Relaxed structures: InP

One point defect at a time was put into InP: P vacancy; In vacancy; O interstitial. The perfect cell has 32 atoms. Its lattice was held, and the atoms relaxed.

A neutral O interstitial in InP (F-43m), 32-atom cell, relaxed in r2SCAN:
33
Lattice="-5.907 -5.907 -5.907 -5.907 5.907 5.907 -5.907 5.907 -5.907" pbc="T T T"
P -10.483 1.218 -7.642
P -7.448 -1.477 -7.404
O -9.181 1.852 -7.008
In -5.979 0.015 -5.927
In -8.581 3.238 -5.622
P -4.489 -1.469 -4.446
P -10.429 4.44 -4.42
P -13.355 7.363 -4.431
P -7.438 7.364 -4.444
P -7.349 1.458 -4.326
In -14.836 5.716 -3.145
In -5.971 -2.962 -2.989
In -8.92 -0.012 -2.952
In -3.013 0.002 -2.966
In -8.923 5.896 -2.964
In -11.873 2.931 -2.938
In -5.892 2.935 -2.889
In -11.886 8.84 -2.939
P -7.423 -1.484 -1.494
P -10.34 1.512 -1.485
P -7.438 4.417 -1.496
P -10.393 7.352 -1.508
P -4.433 1.468 -1.442
In -8.875 8.789 -0.072
In -5.966 0.016 -0.022
In -11.799 0.064 -0.019
In -8.892 2.969 0.009
In -2.985 2.963 0.016
In -5.971 5.871 -0.008
P -10.427 10.201 1.34
P -4.489 4.414 1.485
P -7.423 7.366 1.47
P -7.349 4.535 4.412
